Ta2CuAl5 (P4/mmm)

Ta2CuAl5 was built from Mo2CuAl5 (P4/mmm) by replacing Mo by Ta.

How was it computed?
We optimised the atoms and lattice with plane-wave PBE in VASP, keeping the symmetry. For comparison we relaxed it with the machine-learned potential PET-MAD-S 1.6.

Computing times, on virtual CPUs of a shared server
Method | k-points | One run
PBE (VASP) | 11×11×5 | 3.4 min on 1 CPU
r2SCAN (VASP) | 11×11×5 | 4.6 min on 4 CPUs
PET-MAD-S 1.6 | n/a | under 1 s on 1 CPU
One run is the wall time to compute the 8-atom cell from scratch, at fixed geometry with those k-points, plus any analysis of its bands, orbitals and charges, which differs between methods.

The density of states is a broadened average over interpolated bands, and can be 20% or more from the value at the Fermi level itself.

Where are the atoms?
The crystal is tetragonal (P4/mmm). Its primitive cell in extended XYZ format, in Å:
8
Lattice="3.8325 0 0 0 3.8325 0 0 0 8.6001" pbc="T T T"
Al 0 1.916 2.225
Al 1.916 0 6.375
Al 1.916 0 2.225
Al 0 1.916 6.375
Al 1.916 1.916 0
Cu 0 0 4.3
Ta 0 0 0
Ta 1.916 1.916 4.3

What does the calculation predict?
Method | Formation energy (eV/atom) | Volume per atom (Å³) | Bulk modulus (GPa) | Density of states at E_F (states/eV per atom)
PBE | −0.200 | 15.79 | n/a | 0.51
PET-MAD-S 1.6 | −0.259 | 15.25 | 139 | n/a

It has no band gap in PBE, and the states at the Fermi level are mainly Ta d.

What is known of its stability?
At 0 K, PET-MAD-S 1.6 finds no imaginary vibration in a supercell of 32 atoms.